Relaxed structures: Bi2Sb2SeTe5

In a sheet of Bi2Sb2SeTe5, one Sb atom in 4 was replaced by Ge or Sn. All runs used one cell of 20 atoms, in which the atoms and the in-plane lattice relaxed.

Ge substituting for Sb in a sheet of Bi2Sb2SeTe5, 1 in 4, relaxed in PBEsol (GPAW):
20
Lattice="0 8.4128 0 -7.2955 -4.2064 0 0 0 20.4693" pbc="T T F"
Te -2.559 0 6.491
Te -2.597 4.206 6.528
Te -5.98 -2.11 6.705
Te -5.98 2.11 6.705
Bi -1.294 2.103 8.252
Bi -1.294 6.31 8.252
Sb -4.799 0 8.43
Sb -4.84 4.206 8.482
Se -3.633 -2.074 10.234
Se -3.633 2.074 10.234
Te -0.008 4.206 10.227
Te -0.065 0 10.271
Ge -2.446 0 12.074
Sb -2.483 4.206 12.101
Bi -5.996 -2.094 12.214
Bi -5.996 2.094 12.214
Te -1.34 2.024 13.713
Te -1.34 6.389 13.713
Te -4.609 0 13.876
Te -4.768 4.206 13.974

Sn substituting for Sb in a sheet of Bi2Sb2SeTe5, 1 in 4, spin-polarized, relaxed in PBEsol (GPAW):
20
Lattice="0 8.5001 0 -7.3414 -4.25 0 0 0 20.4693" pbc="T T F"
Te -2.561 0 6.514
Te -2.533 4.25 6.509
Te -6.027 -2.113 6.708
Te -6.027 2.113 6.708
Bi -1.297 2.121 8.271
Bi -1.297 6.379 8.271
Sb -4.823 0 8.443
Sb -4.85 4.25 8.357
Se -3.664 -2.081 10.237
Te -0.005 0 10.239
Se -3.664 2.081 10.237
Te -0.006 4.25 10.235
Sn -2.513 0 12.009
Sb -2.497 4.25 12.104
Bi -6.052 -2.115 12.221
Bi -6.052 2.115 12.221
Te -1.313 2.144 13.754
Te -1.313 6.356 13.754
Te -4.773 0 13.932
Te -4.804 4.25 13.97
